Relaxed structures from a DFT study of Ga on Al's site in Al2O3 (R-3c); Ga relaxed off the site

They can include metastable forms, forms that only their symmetry keeps from distorting, and reference structures, such as a clean host or a free molecule. Many lattices were held, and may come from another functional.

A supercell with the defect (31 Al, 1 Ga and 48 O atoms, charge -2), relaxed in r2SCAN:
80
Lattice="-4.7539 -8.2341 0 -9.5079 0 0 -4.7539 -2.7447 -8.6536" pbc="T T T"
Al -14.261 -8.235 -8.416
Al -9.513 -8.189 -8.416
Al -11.845 -4.135 -8.415
Al -7.168 -4.143 -8.416
O -13.437 -9.558 -7.558
O -8.38 -9.251 -7.587
O -11.157 -8.353 -7.566
O -15.82 -8.284 -7.559
O -13.526 -6.859 -7.558
O -8.761 -6.702 -7.581
O -10.934 -5.53 -7.581
O -6.203 -5.486 -7.567
O -13.333 -4.586 -7.588
O -8.83 -4.234 -7.58
O -11.164 -2.627 -7.566
O -6.812 -2.63 -7.589
Ga -4.753 -2.743 -7.237
Al -11.902 -6.874 -6.73
Al -7.112 -6.871 -6.731
Al -9.51 -2.724 -6.73
Al -9.508 -5.49 -6.257
Al -16.67 -9.61 -6.23
Al -11.867 -9.632 -6.231
Al -14.249 -5.462 -6.23
O -14.996 -9.715 -5.385
O -12.614 -8.133 -5.385
O -7.844 -8.098 -5.373
O -15.175 -6.859 -5.385
O -10.422 -6.86 -5.405
O -12.598 -5.629 -5.373
O -7.864 -5.598 -5.405
O -10.238 -4.014 -5.405
O -8.082 -2.745 -5.374
O -10.32 -9.65 -5.296
O -5.499 -4.116 -5.294
O -12.701 -2.705 -5.291
Al -14.262 -8.235 -4.558
Al -9.511 -8.234 -4.561
Al -11.882 -4.115 -4.56
Al -7.129 -4.121 -4.56
Al -4.754 -2.745 -4.247
Al -11.887 -6.864 -4.084
Al -7.129 -6.863 -4.084
Al -9.508 -2.743 -4.084
O -8.79 -6.962 -3.252
O -11.142 -5.374 -3.252
O -8.591 -4.132 -3.253
O -10.985 -8.207 -3.198
O -6.206 -8.234 -3.229
O -13.535 -6.977 -3.228
O -6.419 -5.409 -3.198
O -3.822 -4.105 -3.248
O -11.12 -2.855 -3.197
O -6.397 -2.871 -3.248
O -8.783 -1.256 -3.229
O -4.043 -1.257 -3.248
Al -9.508 -5.49 -2.402
Al -4.736 -5.475 -2.414
Al -7.127 -1.396 -2.414
Al -2.398 -1.365 -2.414
Al -14.262 -8.235 -1.879
Al -9.528 -8.239 -1.944
Al -11.879 -4.099 -1.944
Al -7.118 -4.132 -1.944
O -12.604 -8.343 -1.054
O -7.891 -8.348 -1.144
O -10.241 -6.746 -1.093
O -5.49 -6.746 -1.055
O -12.79 -5.463 -1.144
O -8.054 -5.497 -1.094
O -10.228 -4.229 -1.094
O -5.475 -4.226 -1.08
O -7.844 -2.662 -1.145
O -3.112 -2.631 -1.081
O -10.431 -1.383 -1.055
O -5.675 -1.38 -1.08
Al -7.189 -6.879 -0.226
Al -11.871 -6.803 -0.225
Al -9.465 -2.787 -0.225
Al -4.754 -2.745 -0.234

A supercell with the defect (63 Al, 1 Ga and 96 O atoms, charge -2), relaxed in r2SCAN:
160
Lattice="9.5079 -5.4894 -4.3268 0 10.9788 -4.3268 9.5079 5.4894 4.3268" pbc="T T T"
Ga 9.508 5.49 -7.247
Al 9.514 2.78 -6.226
Al 7.158 6.839 -6.226
Al 11.851 6.85 -6.226
O 8.781 -1.468 -5.413
O 8.58 1.366 -5.407
O 11.176 2.607 -5.383
O 6.178 5.486 -5.383
O 13.543 6.748 -5.407
O 15.897 8.339 -5.413
O 6.401 8.355 -5.407
O 11.17 8.375 -5.383
O 3.846 9.598 -5.413
O 8.759 4.125 -5.293
O 11.064 5.523 -5.293
O 8.701 6.82 -5.293
Al 9.516 0.021 -4.572
Al 7.13 4.112 -4.554
Al 11.89 4.119 -4.554
Al 4.768 8.217 -4.572
Al 9.504 8.238 -4.554
Al 14.24 8.23 -4.572
Al 9.508 5.49 -4.235
Al 9.504 -2.694 -4.089
Al 7.131 1.374 -4.084
Al 11.889 1.375 -4.095
Al 4.754 5.485 -4.095
Al 14.26 5.489 -4.084
Al 2.423 9.585 -4.089
Al 7.132 9.605 -4.084
Al 11.88 9.609 -4.095
Al 16.597 9.578 -4.089
O 10.655 -3.75 -3.261
O 10.233 -1.196 -3.255
O 12.809 0.002 -3.253
O 3.105 5.374 -3.253
O 3.355 8.204 -3.255
O 0.933 9.116 -3.261
O 14.935 9.461 -3.255
O 12.609 11.092 -3.253
O 16.937 11.103 -3.261
O 7.852 -2.851 -3.245
O 5.478 -1.239 -3.248
O 8.042 0.003 -3.243
O 5.479 1.266 -3.247
O 10.233 1.285 -3.247
O 7.835 2.829 -3.199
O 12.62 2.854 -3.243
O 5.67 4.112 -3.243
O 10.44 4.126 -3.229
O 15.18 4.112 -3.247
O 7.861 5.364 -3.229
O 12.649 5.371 -3.199
O 17.35 5.364 -3.248
O 5.504 6.964 -3.247
O 10.223 6.979 -3.229
O 14.993 6.964 -3.243
O 12.786 8.22 -3.247
O 17.559 8.226 -3.245
O 8.041 8.269 -3.199
O 5.489 9.502 -3.243
O 10.234 9.503 -3.243
O 3.112 11.094 -3.245
O 7.865 11.091 -3.247
O 5.696 12.344 -3.248
Al 7.129 -1.38 -2.399
Al 11.89 -1.395 -2.422
Al 4.755 2.748 -2.407
Al 14.258 2.744 -2.407
Al 9.508 2.768 -2.414
Al 2.355 6.869 -2.422
Al 7.151 6.85 -2.414
Al 11.865 6.851 -2.414
Al 16.646 6.864 -2.399
Al 4.748 10.984 -2.399
Al 9.51 10.976 -2.407
Al 14.279 10.995 -2.422
Al 4.754 0.001 -1.927
Al 9.512 0.012 -1.93
Al 14.245 0.002 -1.946
Al 2.387 4.131 -1.946
Al 7.142 4.122 -1.928
Al 11.875 4.125 -1.928
Al 16.638 4.116 -1.927
Al 4.762 8.225 -1.93
Al 9.506 8.222 -1.928
Al 14.25 8.232 -1.93
Al 11.892 12.336 -1.946
Al 7.132 12.351 -1.927
O 8.589 -1.355 -1.076
O 13.341 -1.358 -1.077
O 1.668 -0.104 -1.063
O 6.402 -0.106 -1.083
O 11.158 -0.099 -1.09
O 15.878 -0.111 -1.144
O 4.043 1.491 -1.09
O 8.784 1.486 -1.077
O 13.517 1.492 -1.108
O 18.272 1.497 -1.063
O 6.222 2.746 -1.076
O 1.473 2.773 -1.144
O 10.961 2.751 -1.08
O 15.703 2.757 -1.09
O 4.042 4.016 -1.108
O 8.78 4.008 -1.066
O 13.526 4.016 -1.076
O 1.661 5.593 -1.077
O 6.41 5.6 -1.08
O 11.154 5.6 -1.066
O 15.907 5.597 -1.083
O 3.843 6.855 -1.09
O 8.589 6.86 -1.066
O 13.337 6.864 -1.077
O 6.403 8.118 -1.076
O 11.153 8.117 -1.08
O 15.895 8.116 -1.076
O 4.04 9.708 -1.076
O 8.775 9.707 -1.076
O 13.523 9.713 -1.09
O 6.215 10.977 -1.083
O 10.965 10.96 -1.108
O 8.777 12.221 -1.09
O 13.521 12.234 -1.077
O 11.172 13.807 -1.144
O 8.584 15.076 -1.063
Al 11.881 1.375 -0.253
Al 4.758 5.492 -0.253
Al 11.885 9.602 -0.253
Al 2.41 1.44 -0.225
Al 7.143 1.367 -0.241
Al 16.564 1.368 -0.225
Al 9.508 5.49 -0.219
Al 14.261 5.502 -0.241
Al 7.12 9.599 -0.241
Al 9.55 13.661 -0.225
Al 9.509 2.747 0.239
Al 4.808 2.76 0.233
Al 14.222 2.784 0.233
Al 7.132 6.859 0.239
Al 11.882 6.862 0.239
Al 9.494 10.925 0.233
O 10.421 1.363 1.066
O 15.06 1.465 1.093
O 7.862 2.638 1.087
O 12.585 2.647 1.055
O 3.247 2.693 1.093
O 5.508 4.246 1.055
O 10.227 4.231 1.093
O 8.058 5.496 1.093
O 12.801 5.49 1.087
O 10.239 6.742 1.093
O 5.478 6.762 1.066
O 7.861 8.341 1.087
O 12.625 8.343 1.066
O 10.431 9.576 1.055
O 10.217 12.31 1.093
Al 7.132 4.131 1.927
Al 11.873 4.111 1.927
Al 9.519 8.227 1.927
Al 9.508 5.49 2.456

A supercell with the defect (31 Al, 1 Ga and 48 O atoms, charge -2), relaxed in HSE06:
80
Lattice="-4.7509 -8.2288 0 -9.5018 0 0 -4.7509 -2.7429 -8.6486" pbc="T T T"
Al -14.252 -8.229 -8.414
Al -9.507 -8.181 -8.415
Al -11.836 -4.132 -8.415
Al -7.164 -4.141 -8.416
O -13.428 -9.551 -7.557
O -8.373 -9.24 -7.587
O -15.809 -8.278 -7.558
O -11.149 -8.347 -7.566
O -13.518 -6.854 -7.558
O -8.755 -6.695 -7.581
O -10.926 -5.527 -7.581
O -6.199 -5.482 -7.566
O -13.322 -4.586 -7.588
O -8.825 -4.231 -7.58
O -11.157 -2.625 -7.566
O -6.812 -2.628 -7.59
Ga -4.75 -2.741 -7.248
Al -11.895 -6.869 -6.732
Al -7.107 -6.867 -6.733
Al -9.503 -2.721 -6.732
Al -9.502 -5.485 -6.257
Al -16.658 -9.602 -6.229
Al -11.861 -9.624 -6.23
Al -14.24 -5.459 -6.23
O -14.986 -9.708 -5.385
O -12.606 -8.127 -5.385
O -7.838 -8.091 -5.374
O -15.165 -6.854 -5.385
O -10.416 -6.855 -5.406
O -12.589 -5.625 -5.374
O -7.858 -5.594 -5.406
O -10.231 -4.01 -5.407
O -8.077 -2.743 -5.374
O -10.313 -9.643 -5.298
O -5.496 -4.112 -5.297
O -12.694 -2.703 -5.294
Al -14.253 -8.229 -4.56
Al -9.506 -8.228 -4.564
Al -11.874 -4.111 -4.563
Al -7.124 -4.119 -4.563
Al -4.751 -2.743 -4.251
Al -11.88 -6.859 -4.085
Al -7.124 -6.858 -4.085
Al -9.501 -2.74 -4.085
O -8.785 -6.957 -3.255
O -11.135 -5.37 -3.256
O -8.586 -4.129 -3.256
O -3.819 -4.101 -3.251
O -6.392 -2.869 -3.251
O -4.041 -1.255 -3.251
O -10.978 -8.201 -3.2
O -6.202 -8.228 -3.231
O -13.527 -6.972 -3.23
O -6.414 -5.405 -3.2
O -11.113 -2.852 -3.199
O -8.778 -1.255 -3.23
Al -9.502 -5.486 -2.406
Al -4.732 -5.471 -2.419
Al -7.123 -1.395 -2.419
Al -2.398 -1.363 -2.419
Al -14.253 -8.229 -1.88
Al -9.522 -8.233 -1.947
Al -11.871 -4.095 -1.947
Al -7.113 -4.129 -1.947
O -12.596 -8.337 -1.057
O -7.887 -8.342 -1.149
O -10.235 -6.741 -1.097
O -5.487 -6.741 -1.058
O -12.782 -5.457 -1.149
O -8.049 -5.494 -1.098
O -10.221 -4.225 -1.098
O -5.471 -4.223 -1.084
O -7.838 -2.66 -1.15
O -3.11 -2.628 -1.085
O -10.425 -1.381 -1.058
O -5.672 -1.379 -1.084
Al -7.186 -6.875 -0.231
Al -11.863 -6.796 -0.23
Al -9.457 -2.786 -0.231
Al -4.751 -2.742 -0.239

A supercell with the defect (31 Al, 1 Ga and 48 O atoms, charge -2), relaxed in PBEsol:
80
Lattice="-4.7727 -8.2666 0 -9.5455 0 0 -4.7727 -2.7555 -8.6721" pbc="T T T"
Al -14.318 -8.266 -8.436
Al -9.553 -8.221 -8.437
Al -7.194 -4.16 -8.437
Al -11.892 -4.148 -8.436
O -13.483 -9.594 -7.577
O -8.416 -9.291 -7.605
O -11.203 -8.384 -7.588
O -15.885 -8.322 -7.578
O -13.584 -6.88 -7.577
O -8.798 -6.727 -7.602
O -10.976 -5.55 -7.602
O -6.226 -5.51 -7.588
O -13.388 -4.599 -7.605
O -8.863 -4.251 -7.601
O -11.207 -2.635 -7.588
O -6.833 -2.639 -7.608
Ga -4.771 -2.753 -7.256
Al -11.95 -6.898 -6.753
Al -7.142 -6.9 -6.753
Al -9.544 -2.734 -6.753
Al -9.546 -5.51 -6.273
Al -11.913 -9.667 -6.247
Al -16.734 -9.649 -6.245
Al -14.308 -5.483 -6.246
O -15.054 -9.755 -5.401
O -12.662 -8.162 -5.401
O -7.874 -8.129 -5.389
O -15.238 -6.886 -5.401
O -10.466 -6.886 -5.421
O -12.648 -5.651 -5.389
O -7.894 -5.623 -5.422
O -10.276 -4.027 -5.422
O -8.114 -2.755 -5.389
O -10.36 -9.689 -5.314
O -5.52 -4.13 -5.312
O -12.753 -2.714 -5.308
Al -14.318 -8.267 -4.575
Al -9.549 -8.265 -4.578
Al -11.928 -4.13 -4.577
Al -7.158 -4.138 -4.578
Al -4.772 -2.755 -4.261
Al -11.935 -6.89 -4.094
Al -7.157 -6.89 -4.094
Al -9.545 -2.753 -4.094
O -8.826 -6.99 -3.264
O -11.188 -5.393 -3.264
O -8.623 -4.148 -3.265
O -3.836 -4.118 -3.26
O -6.421 -2.884 -3.26
O -4.061 -1.261 -3.26
O -6.228 -8.266 -3.24
O -11.026 -8.237 -3.208
O -13.59 -7.006 -3.239
O -6.447 -5.428 -3.209
O -11.163 -2.868 -3.207
O -8.82 -1.258 -3.239
Al -9.545 -5.511 -2.415
Al -4.756 -5.495 -2.429
Al -7.155 -1.4 -2.429
Al -2.408 -1.371 -2.429
Al -7.147 -4.147 -1.95
Al -14.319 -8.266 -1.883
Al -9.564 -8.271 -1.95
Al -11.926 -4.116 -1.95
O -7.875 -2.668 -1.151
O -12.652 -8.376 -1.06
O -7.919 -8.383 -1.15
O -10.279 -6.771 -1.1
O -5.512 -6.77 -1.062
O -12.844 -5.485 -1.15
O -8.088 -5.517 -1.1
O -10.268 -4.248 -1.1
O -5.496 -4.244 -1.089
O -3.123 -2.64 -1.089
O -10.474 -1.389 -1.062
O -5.699 -1.385 -1.088
Al -7.217 -6.905 -0.234
Al -11.918 -6.83 -0.232
Al -9.503 -2.797 -0.233
Al -4.773 -2.755 -0.243
